Relaxed structures: Au5Zn4Ge

One point defect at a time was put into Au5Zn4Ge: Au-on-Zn antisite (next to 8 Au, 1 Ge and 5 Zn); Au vacancy (site 1 of 3). The perfect cell has 40 atoms. Its lattice was held, and the atoms relaxed.

Au5Zn4Ge (P4/mmm), relaxed in r2SCAN:
{"group": "P4/mmm", "cell": {"a": 3.222, "c": 15.568}, "sites": [["Au", "1a", 0, 0, 0], ["Au", "2g", 0, 0, 0.1944], ["Au", "2g", 0, 0, 0.3882], ["Ge", "1d", 0.5, 0.5, 0.5], ["Zn", "2h", 0.5, 0.5, 0.0963], ["Zn", "2h", 0.5, 0.5, 0.2914]]}

A neutral Au-on-Zn antisite (next to 8 Au, 1 Ge and 5 Zn) in Au5Zn4Ge (P4/mmm), 40-atom cell, relaxed in r2SCAN:
{"group": "I4mm", "cell": {"a": 6.444, "c": 31.136}, "sites": [["Au", "2a", 0, 0, 0.3969], ["Au", "8c", 0.2355, 0.2355, 0.946], ["Au", "8c", 0.2404, 0.2404, 0.8456], ["Au", "8c", 0.2413, 0.2413, 0.5563], ["Au", "8c", 0.2443, 0.2443, 0.2494], ["Au", "8c", 0.2487, 0.2487, 0.1529], ["Ge", "2a", 0, 0, 0.0047], ["Ge", "2a", 0, 0, 0.4951], ["Ge", "4b", 0, 0.5, 0.0005], ["Zn", "2a", 0, 0, 0.1026], ["Zn", "2a", 0, 0, 0.2004], ["Zn", "2a", 0, 0, 0.3014], ["Zn", "2a", 0, 0, 0.607], ["Zn", "2a", 0, 0, 0.7026], ["Zn", "2a", 0, 0, 0.7946], ["Zn", "2a", 0, 0, 0.8946], ["Zn", "4b", 0, 0.5, 0.1044], ["Zn", "4b", 0, 0.5, 0.2015], ["Zn", "4b", 0, 0.5, 0.2975], ["Zn", "4b", 0, 0.5, 0.3956]]}

A neutral Au-on-Zn antisite (next to 8 Au, 1 Ge and 5 Zn) in Au5Zn4Ge (P4/mmm), 40-atom cell, relaxed in PBEsol:
{"group": "I4mm", "cell": {"a": 6.408, "c": 30.809}, "sites": [["Au", "2a", 0, 0, 0.3971], ["Au", "8c", 0.2362, 0.2362, 0.9464], ["Au", "8c", 0.24, 0.24, 0.8459], ["Au", "8c", 0.2416, 0.2416, 0.5556], ["Au", "8c", 0.2433, 0.2433, 0.2495], ["Au", "8c", 0.2496, 0.2496, 0.1527], ["Ge", "2a", 0, 0, 0.0047], ["Ge", "2a", 0, 0, 0.4952], ["Ge", "4b", 0, 0.5, 0.0005], ["Zn", "2a", 0, 0, 0.1025], ["Zn", "2a", 0, 0, 0.1998], ["Zn", "2a", 0, 0, 0.3021], ["Zn", "2a", 0, 0, 0.6063], ["Zn", "2a", 0, 0, 0.7028], ["Zn", "2a", 0, 0, 0.7945], ["Zn", "2a", 0, 0, 0.8952], ["Zn", "4b", 0, 0.5, 0.104], ["Zn", "4b", 0, 0.5, 0.2014], ["Zn", "4b", 0, 0.5, 0.2977], ["Zn", "4b", 0, 0.5, 0.3959]]}

A neutral Au vacancy (site 1 of 3) in Au5Zn4Ge (P4/mmm), 40-atom cell, relaxed in r2SCAN:
{"group": "I4/mmm", "cell": {"a": 6.444, "c": 31.136}, "sites": [["Au", "2b", 0, 0, 0.5], ["Au", "4c", 0, 0.5, 0], ["Au", "4e", 0, 0, 0.0965], ["Au", "4e", 0, 0, 0.1922], ["Au", "4e", 0, 0, 0.3062], ["Au", "4e", 0, 0, 0.407], ["Au", "8g", 0, 0.5, 0.0959], ["Au", "8g", 0, 0.5, 0.1927], ["Ge", "8f", 0.25, 0.25, 0.25], ["Zn", "16m", 0.2349, 0.2349, 0.0451], ["Zn", "16m", 0.2458, 0.2458, 0.356]]}

A neutral Au vacancy (site 1 of 3) in Au5Zn4Ge (P4/mmm), 40-atom cell, relaxed in PBEsol:
{"group": "I4/mmm", "cell": {"a": 6.408, "c": 30.809}, "sites": [["Au", "2b", 0, 0, 0.5], ["Au", "4c", 0, 0.5, 0], ["Au", "4e", 0, 0, 0.0976], ["Au", "4e", 0, 0, 0.1933], ["Au", "4e", 0, 0, 0.3056], ["Au", "4e", 0, 0, 0.4068], ["Au", "8g", 0, 0.5, 0.0959], ["Au", "8g", 0, 0.5, 0.1932], ["Ge", "8f", 0.25, 0.25, 0.25], ["Zn", "16m", 0.2347, 0.2347, 0.0453], ["Zn", "16m", 0.2457, 0.2457, 0.3556]]}
